Relaxed structures: Fe6GaGe

In Fe6GaGe, every Ge atom was replaced by Si or Sn. Each began in the structure of Fe6GaGe, and the atoms and the lattice relaxed within its symmetry.

Fe6GaGe (P-6m2), spin-polarized, relaxed in N12 (VASP):
{"group": "P-6m2", "cell": {"a": 5.076, "c": 4.12}, "sites": [["Fe", "3j", 0.505, 0.0101, 0], ["Fe", "3k", 0.3441, 0.1721, 0.5], ["Ga", "1a", 0, 0, 0], ["Ge", "1d", "1/3", "2/3", 0.5]]}

Fe6GaSi (P-6m2), spin-polarized, relaxed in N12 (VASP):
{"group": "P-6m2", "cell": {"a": 5.042, "c": 4.096}, "sites": [["Fe", "3j", 0.5025, 0.005, 0], ["Fe", "3k", 0.3439, 0.1719, 0.5], ["Ga", "1a", 0, 0, 0], ["Si", "1d", "1/3", "2/3", 0.5]]}

Fe6GaSn (P-6m2), spin-polarized, relaxed in r2SCAN (VASP):
{"group": "P-6m2", "cell": {"a": 5.335, "c": 4.287}, "sites": [["Fe", "3j", 0.5144, 0.0288, 0], ["Fe", "3k", 0.3502, 0.1751, 0.5], ["Ga", "1a", 0, 0, 0], ["Sn", "1d", "1/3", "2/3", 0.5]]}

Fe6GaSn (P-6m2), spin-polarized, relaxed in N12 (VASP):
{"group": "P-6m2", "cell": {"a": 5.232, "c": 4.179}, "sites": [["Fe", "3j", 0.5143, 0.0286, 0], ["Fe", "3k", 0.3469, 0.1734, 0.5], ["Ga", "1a", 0, 0, 0], ["Sn", "1d", "1/3", "2/3", 0.5]]}

Fe6GaSn (P-6m2), held on the lattice of Fe6GaGe, spin-polarized, relaxed in r2SCAN (VASP):
{"group": "P-6m2", "cell": {"a": 5.17, "c": 4.224}, "sites": [["Fe", "3j", 0.5121, 0.0241, 0], ["Fe", "3k", 0.3452, 0.1726, 0.5], ["Ga", "1a", 0, 0, 0], ["Sn", "1d", "1/3", "2/3", 0.5]]}

Fe6GaSn (P-6m2), held on the lattice of Fe6GaGe, spin-polarized, relaxed in PBEsol (VASP):
{"group": "P-6m2", "cell": {"a": 5.079, "c": 4.122}, "sites": [["Fe", "3j", 0.5115, 0.023, 0], ["Fe", "3k", 0.3441, 0.172, 0.5], ["Ga", "1a", 0, 0, 0], ["Sn", "1d", "1/3", "2/3", 0.5]]}

Fe6GaSn (P-6m2), held on the lattice of Fe6GaGe, spin-polarized, relaxed in N12 (VASP):
{"group": "P-6m2", "cell": {"a": 5.077, "c": 4.119}, "sites": [["Fe", "3j", 0.5116, 0.0232, 0], ["Fe", "3k", 0.343, 0.1715, 0.5], ["Ga", "1a", 0, 0, 0], ["Sn", "1d", "1/3", "2/3", 0.5]]}
